Relaxed structures: La2MnIr3P4

One point defect at a time was put into La2MnIr3P4: P vacancy (site 1 of 3); Mn-on-P antisite (site 1 of 3). The perfect cell has 30 atoms. Its lattice was held, and the atoms relaxed.

La2MnIr3P4 (P-4m2), relaxed in r2SCAN:
{"group": "P-4m2", "cell": {"a": 4.202, "c": 9.502}, "sites": [["Ir", "1b", 0.5, 0.5, 0], ["Ir", "2g", 0, 0.5, 0.3879], ["La", "2g", 0, 0.5, 0.7424], ["Mn", "1a", 0, 0, 0], ["P", "1c", 0.5, 0.5, 0.5], ["P", "1d", 0, 0, 0.5], ["P", "2g", 0, 0.5, 0.1222]]}

A neutral P vacancy (site 1 of 3) in La2MnIr3P4 (P-4m2), 30-atom cell, spin-polarized, relaxed in r2SCAN:
{"group": "C222", "cell": {"a": 5.943, "b": 17.828, "c": 9.502}, "sites": [["Ir", "2b", 0, 0.5, 0], ["Ir", "4g", 0, 0.1648, 0], ["Ir", "4k", 0.25, 0.25, 0.3923], ["Ir", "8l", 0.2472, 0.4194, 0.6101], ["La", "4k", 0.25, 0.25, 0.7407], ["La", "8l", 0.2461, 0.0841, 0.2593], ["Mn", "2a", 0, 0, 0], ["Mn", "4g", 0, 0.3344, 0], ["P", "2d", 0, 0, 0.5], ["P", "4h", 0, 0.1655, 0.5], ["P", "4h", 0, 0.338, 0.5], ["P", "4k", 0.25, 0.25, 0.1361], ["P", "8l", 0.247, 0.4179, 0.8611]]}

A neutral P vacancy (site 1 of 3) in La2MnIr3P4 (P-4m2), 30-atom cell, spin-polarized, relaxed in PBEsol (doubtful):
{"group": "C222", "cell": {"a": 5.886, "b": 17.659, "c": 9.439}, "sites": [["Ir", "2b", 0, 0.5, 0], ["Ir", "4g", 0, 0.1659, 0], ["Ir", "4k", 0.25, 0.25, 0.3882], ["Ir", "8l", 0.2473, 0.4192, 0.6151], ["La", "4k", 0.25, 0.25, 0.7416], ["La", "8l", 0.2472, 0.0834, 0.2586], ["Mn", "2a", 0, 0, 0], ["Mn", "4g", 0, 0.3338, 0], ["P", "2d", 0, 0, 0.5], ["P", "4h", 0, 0.1654, 0.5], ["P", "4h", 0, 0.338, 0.5], ["P", "4k", 0.25, 0.25, 0.1279], ["P", "8l", 0.2474, 0.4172, 0.8702]]}

A neutral Mn-on-P antisite (site 1 of 3) in La2MnIr3P4 (P-4m2), 30-atom cell, spin-polarized, relaxed in r2SCAN:
{"group": "C222", "cell": {"a": 5.943, "b": 17.828, "c": 9.502}, "sites": [["Ir", "2b", 0, 0.5, 0], ["Ir", "4g", 0, 0.1679, 0], ["Ir", "4k", 0.25, 0.25, 0.3926], ["Ir", "8l", 0.2413, 0.0842, 0.6194], ["La", "4k", 0.25, 0.25, 0.7404], ["La", "8l", 0.2487, 0.0846, 0.2553], ["Mn", "2a", 0, 0, 0], ["Mn", "2c", 0, 0.5, 0.5], ["Mn", "4g", 0, 0.3322, 0], ["P", "2d", 0, 0, 0.5], ["P", "4h", 0, 0.1675, 0.5], ["P", "4h", 0, 0.3391, 0.5], ["P", "4k", 0.25, 0.25, 0.1375], ["P", "8l", 0.248, 0.0836, 0.8674]]}
